Computed properties of RuAg2Cu3 (P3m1)

The starting structure is that of Cu (P6_3/mmc), with 1/6 of the Cu replaced by Ru and 1/3 of the Cu replaced by Ag in one ordered arrangement.

PBEsol: plane-wave DFT (VASP), gave the structure
MACE-MPA-0: machine-learned potential, relaxed for itself
r2SCAN: meta-GGA DFT (GPAW), at the PBEsol geometry
r2SCAN-L: meta-GGA DFT (VASP), at the PBEsol geometry

Computing times, on virtual CPUs of a shared Intel Xeon server
Method | k-points | One run
PBEsol (VASP) | 15×15×3 | not given
r2SCAN (GPAW) | 15×15×3 | 3.9 min on 8 CPUs
r2SCAN-L (VASP) | 15×15×3 | not given
MACE-MPA-0 | n/a | under 1 s on 1 CPU
PBEsol+DMFT (w2dynamics) | 22×22×4 | not given
One run is the wall time to compute the 6-atom cell from scratch, at fixed geometry with those k-points, plus any analysis of its bands, orbitals and charges, which differs between methods. DMFT's k-points and times are for primitive cells, which can have fewer atoms, and one run covers its bands and all the iterations of its loop.

r2SCAN-L is an orbital-free form of r2SCAN, which takes the density's Laplacian in place of the kinetic energy density. The density of states is a broadened average over interpolated bands, and can be 20% or more from the value at the Fermi level itself. Bulk RuAg2Cu3 was computed with parallel spins. At its relaxed geometry under PBEsol, one antiparallel start ends within 15 meV per magnetic atom, so the true order is left open. The k-mesh alone can make changes of about 3% in the density of states, so its trend here is hardly resolved.

Trigonal, P3m1 (No. 156), with a = 2.678 Å, c = 13.154 Å
Cu 1a (0, 0, 0.4160), 1a (0, 0, 0.7568), 1b (1/3, 2/3, 0.9066)
Ru 1b (1/3, 2/3, 0.2583)
Ag 1a (0, 0, 0.0760), 1b (1/3, 2/3, 0.5863)

Formation energy (eV/atom): PBEsol gives 0.239, MACE-MPA-0 gives 0.227
Spin moment per atom (μB): PBEsol gives 0.07, r2SCAN gives 0.18, r2SCAN-L gives 0.14
Volume per atom (Å³): PBEsol gives 13.62, MACE-MPA-0 gives 14.44
Bulk modulus (GPa): MACE-MPA-0 gives 126
Density of states at E_F (states/eV per atom): PBEsol gives 0.64, r2SCAN gives 0.46, r2SCAN-L gives 0.54

It has no band gap in PBEsol. Dynamical mean-field theory (PBEsol+DMFT in w2dynamics; U = 4.7 eV and J = 0.62 eV on Ru d) describes the paramagnet at 600 K. Such results depend on U and J. The paramagnet is a Fermi liquid. It has a mass enhancement of 1.3 and no large unscreened d moment.

At 0 K, MACE-MPA-0 finds no imaginary vibration at the zone centre. In PBEsol it is unstable against its elements.